Computed properties of Hf3AlC (Cmcm)

This crystal was modelled from Hf3AlN (Cmcm) by replacing N by C.

Method
The DFT code relaxed the cell in PBEsol, with the DFT code's soft PAW datasets, plane waves to 420 eV, Gaussian smearing of 0.1 eV. A copy was also relaxed with the machine-learned potential PET-OMAD-S and r2SCAN.

Computing times, on virtual CPUs of a shared Intel Xeon (Granite Rapids) server
Method | k-points | One run
PBEsol | 9×9×4 | 2.7 min on 1 CPU
r2SCAN | 9×9×4 | 2.4 min on 2 CPUs
PET-OMAD-S | n/a | under 1 s on 1 CPU
One run is the wall time to compute the 10-atom cell from scratch, at fixed geometry with those k-points, plus any analysis of its bands, orbitals and charges, which differs between methods.

The density of states is a broadened average over interpolated bands, and can be 20% or more from the value at the Fermi level itself. The formation energy's elemental references include diamond-cubic C.

Properties
Property | PBEsol | PET-OMAD-S | r2SCAN
Formation energy (eV/atom) | −0.632 | −0.641 | n/a
Volume per atom (Å³) | 16.97 | 17.04 | 17.29
Bulk modulus (GPa) | 149 | 129 | n/a
Density of states within 0.4 eV of E_F (states/eV per atom) | 0.56 | n/a | 0.49
Shear modulus (GPa) | 104 | 80 | n/a
Debye temperature from elasticity (K) | 389 | 343 | n/a

It has no band gap in PBEsol, and the states at the Fermi level are mainly Hf d.

Stability
At 0 K, PBEsol finds no imaginary vibration at the zone centre.

Structure
The crystal is orthorhombic (Cmcm). Its primitive cell in POSCAR format:
Hf3AlC
1.0
1.6631 -5.6927 0
1.6631 5.6927 0
0 0 8.9641
C Al Hf
2 2 6
Direct
0 0 0.5
0 0 0
0.2504 0.7496 0.25
0.7496 0.2504 0.75
0.629 0.371 0.4602
0.371 0.629 0.5398
0.629 0.371 0.0398
0.371 0.629 0.9602
0.9594 0.0406 0.25
0.0406 0.9594 0.75